Relaxed structures: Fe2Pt3Ni

In Fe2Pt3Ni, every Ni atom was replaced by Mn or Co. Each began in the structure of Fe2Pt3Ni, and the atoms and the lattice relaxed within its symmetry.

Fe2Pt3Ni (C2/m), spin-polarized, relaxed in r2SCAN (our DFT code):
{"group": "C2/m", "cell": {"a": 8.235, "b": 3.882, "c": 5.309, "beta": 104.35}, "sites": [["Fe", "4i", 0.1579, 0.5, 0.3139], ["Ni", "2a", 0, 0, 0], ["Pt", "2c", 0, 0, 0.5], ["Pt", "4i", 0.1698, 0.5, 0.8258]]}

Fe2Pt3Ni (C2/m), spin-polarized, relaxed in N12 (VASP):
{"group": "C2/m", "cell": {"a": 8.233, "b": 3.812, "c": 5.279, "beta": 106.14}, "sites": [["Fe", "4i", 0.1637, 0.5, 0.3239], ["Ni", "2a", 0, 0, 0], ["Pt", "2c", 0, 0, 0.5], ["Pt", "4i", 0.167, 0.5, 0.8302]]}

Fe2Pt3Ni (C2/m), spin-polarized, relaxed in r2SCAN+rVV10 (our DFT code):
{"group": "C2/m", "cell": {"a": 8.203, "b": 3.867, "c": 5.29, "beta": 104.38}, "sites": [["Fe", "4i", 0.1581, 0.5, 0.3144], ["Ni", "2a", 0, 0, 0], ["Pt", "2c", 0, 0, 0.5], ["Pt", "4i", 0.1698, 0.5, 0.8261]]}

Fe2Pt3Ni (C2/m), spin-polarized, relaxed in HSE06 (our DFT code):
{"group": "C2/m", "cell": {"a": 8.234, "b": 3.865, "c": 5.413, "beta": 103.25}, "sites": [["Fe", "4i", 0.1605, 0.5, 0.3175], ["Ni", "2a", 0, 0, 0], ["Pt", "2c", 0, 0, 0.5], ["Pt", "4i", 0.1688, 0.5, 0.8268]]}

Fe2Pt3Mn (C2/m), spin-polarized, not the ground state, relaxed in PBEsol (our DFT code):
{"group": "C2/m", "cell": {"a": 8.348, "b": 3.84, "c": 5.322, "beta": 106.58}, "sites": [["Fe", "4i", 0.1751, 0.5, 0.3484], ["Mn", "2a", 0, 0, 0], ["Pt", "2c", 0, 0, 0.5], ["Pt", "4i", 0.1631, 0.5, 0.8369]]}

Fe2Pt3Mn (C2/m), spin-polarized, not the ground state, relaxed in r2SCAN+rVV10 (our DFT code):
{"group": "C2/m", "cell": {"a": 8.294, "b": 3.926, "c": 5.369, "beta": 104.63}, "sites": [["Fe", "4i", 0.1743, 0.5, 0.346], ["Mn", "2a", 0, 0, 0], ["Pt", "2c", 0, 0, 0.5], ["Pt", "4i", 0.163, 0.5, 0.8361]]}

Fe2Pt3Mn (C2/m), spin-polarized, not the ground state, relaxed in HSE06 (our DFT code):
{"group": "C2/m", "cell": {"a": 8.195, "b": 4.012, "c": 5.521, "beta": 102.5}, "sites": [["Fe", "4i", 0.1703, 0.5, 0.3398], ["Mn", "2a", 0, 0, 0], ["Pt", "2c", 0, 0, 0.5], ["Pt", "4i", 0.1636, 0.5, 0.8329]]}

Fe2Pt3Co (C2/m), spin-polarized, relaxed in PBEsol (our DFT code):
{"group": "C2/m", "cell": {"a": 8.331, "b": 3.784, "c": 5.302, "beta": 107.17}, "sites": [["Co", "2a", 0, 0, 0], ["Fe", "4i", 0.1617, 0.5, 0.3241], ["Pt", "2c", 0, 0, 0.5], ["Pt", "4i", 0.1685, 0.5, 0.8319]]}

Fe2Pt3Co (C2/m), spin-polarized, relaxed in N12 (VASP):
{"group": "C2/m", "cell": {"a": 8.334, "b": 3.785, "c": 5.299, "beta": 107.32}, "sites": [["Co", "2a", 0, 0, 0], ["Fe", "4i", 0.1625, 0.5, 0.325], ["Pt", "2c", 0, 0, 0.5], ["Pt", "4i", 0.1681, 0.5, 0.8319]]}

Fe2Pt3Co (C2/m), spin-polarized, relaxed in r2SCAN+rVV10 (our DFT code):
{"group": "C2/m", "cell": {"a": 8.336, "b": 3.844, "c": 5.317, "beta": 106.07}, "sites": [["Co", "2a", 0, 0, 0], ["Fe", "4i", 0.1567, 0.5, 0.3157], ["Pt", "2c", 0, 0, 0.5], ["Pt", "4i", 0.1723, 0.5, 0.8272]]}

Fe2Pt3Co (C2/m), spin-polarized, relaxed in HSE06 (our DFT code):
{"group": "C2/m", "cell": {"a": 8.365, "b": 3.907, "c": 5.358, "beta": 105.01}, "sites": [["Co", "2a", 0, 0, 0], ["Fe", "4i", 0.1592, 0.5, 0.3179], ["Pt", "2c", 0, 0, 0.5], ["Pt", "4i", 0.1718, 0.5, 0.8261]]}
